TiRh2Ga (I4/mmm)

TiRh2Ga was built from HfRh2Ga (I4/mmm) by replacing Hf by Ti.

r2SCAN: meta-GGA DFT (our DFT code), gave the structure
HSE06: hybrid DFT (our DFT code), relaxed for itself

Computing times, on virtual CPUs of a shared AMD EPYC server
Method | k-points | One run
r2SCAN (our DFT code) | 13×13×13 | 56 s on 1 CPU
mBEEF (VASP) | 13×13×13 | not given
LAK (VASP) | 13×13×13 | not given
HSE06 (our DFT code) | 11×11×11 | 39 s on 8 CPUs
HISS (our DFT code) | 11×11×11 | 28 s on 8 CPUs
One run is the wall time to compute the 4-atom cell from scratch, at fixed geometry with those k-points, plus any analysis of its bands, orbitals and charges, which differs between methods.

In a related crystal, the Drude plasma energy (mean over directions) still moved with a finer grid through the Fermi surface. The plasma energy is the unscreened one, from the bands' slopes on the Fermi surface, which was sampled on a fine grid of its own, and not on the k-mesh. It is not the plasmon's energy, which is shifted by transitions between bands. Among metals that have been measured, Drude fits to optical data mostly come within 10% of such values for simple and noble metals. They are up to about 40% lower for transition metals and their compounds, and lower still for strongly correlated ones. The mean over directions is a root mean square, and can be far from the value in any one direction: here the values in the basal plane and along c differ by a factor of up to 5.4. In so anisotropic a metal, the value for the direction that conducts least is rough, and can be off twofold or more. The resistivity is only the part that phonons cause in a perfect, ordered crystal, by the Boltzmann equation with harmonic phonons and no thermal expansion. In tests, half of 74 compounds measured 1.1 to 2 times r2SCAN's value, or 1.2 to 2.1 times PBEsol's, in part from their defects. A quarter measured more, carbides often several times as much, and a few about a third less than was computed. The mean over directions is the inverse of the mean conductivity, and is near a polycrystal's value. HSE06 tends to make a metal's bands too wide and its moments too large, so a GGA is often nearer to measurement.

Formation energy (eV/atom): r2SCAN gives −0.956, HSE06 gives −1.134
Volume per atom (Å³): r2SCAN gives 14.03, HSE06 gives 13.92
Resistivity from phonons at 300 K (mean over directions), in μΩ cm: r2SCAN gives 28.3
Drude plasma energy (mean over directions), in eV: r2SCAN gives 4.52

It has no band gap in r2SCAN, and the states at the Fermi level are mainly Rh d and Ti d. It has none in HSE06 or HISS either.

At 0 K, r2SCAN finds no imaginary vibration in a supercell of 256 atoms.

The crystal is tetragonal (I4/mmm). Its primitive cell in fractional coordinates:
a, b, c = 4.427, 4.427, 4.427 Å; α, β, γ = 124.93°, 124.93°, 81.66°
Ga 0.5 0.5 0
Rh 0.75 0.25 0.5
Rh 0.25 0.75 0.5
Ti 0 0 0